Computed properties of CaPbHfTiO6 (P-421m)

CaPbHfTiO6 was derived from SrPbTi2O6 (I-42m; itself made from SrTiO3 by substitution) by replacing Sr by Ca, then replacing 50% of the Ti by Hf in an ordered pattern, then rearranging the Hf and Ti atoms into a pattern of space group P-421m.

Method
We optimised the atoms and lattice with plane-wave PBE in VASP, keeping the symmetry. We then ran SCAN (VASP) on the result. For comparison we relaxed it with local-orbital PBEsol+U (SIESTA; U = 3.5 eV on Ti 3d) and the machine-learned potential MACE-MPA-0.

Computing times, on virtual CPUs of a shared server
Method | k-points | One run
PBE (VASP) | 4×4×3 | not given
PBEsol+U (SIESTA) | 4×4×3 | 2.1 min on 6 CPUs
SCAN (VASP) | 4×4×3 | not given
MACE-MPA-0 | n/a | under 1 s on 1 CPU
One run is the wall time to compute the 20-atom cell from scratch, at fixed geometry with those k-points, plus any analysis of its bands, orbitals and charges, which differs between methods.

A machine-learned potential finds that this structure, once disturbed, distorts and gains at least 16 meV per atom. Spin-orbit coupling is left out of the properties listed below, though the crystal holds Pb.

Structure
Tetragonal, P-421m (No. 113), with a = 5.617 Å, c = 8.111 Å
O 4e (0.316, 0.184, 0.023), 4e (0.210, 0.290, 0.507), 4d (0, 0, 0.259)
Hf 2a (0, 0, 0)
Ti 2b (0, 0, 1/2)
Ca 2c (1/2, 0, 0.265)
Pb 2c (0, 1/2, 0.260)

Ca has 4 O at 2.45 to 2.49 Å.

Properties
Property | PBE | PBEsol+U | MACE-MPA-0 | SCAN
Band gap (eV) | 1.94 | 2.40 | n/a | 2.27
Formation energy (eV/atom) | −2.835 | n/a | −2.982 | n/a
Volume per atom (Å³) | 12.79 | 12.53 | 12.85 | n/a
Harmonic-mean hole mass (m_e) | 1.47 | 1.29 | n/a | 1.52

In PBE the gap is indirect; the valence edge is mainly O p; the conduction edge is mainly Ti d.

Stability
At 0 K, MACE-MPA-0 finds it unstable, with imaginary vibration at the zone centre (down to 166i cm⁻¹).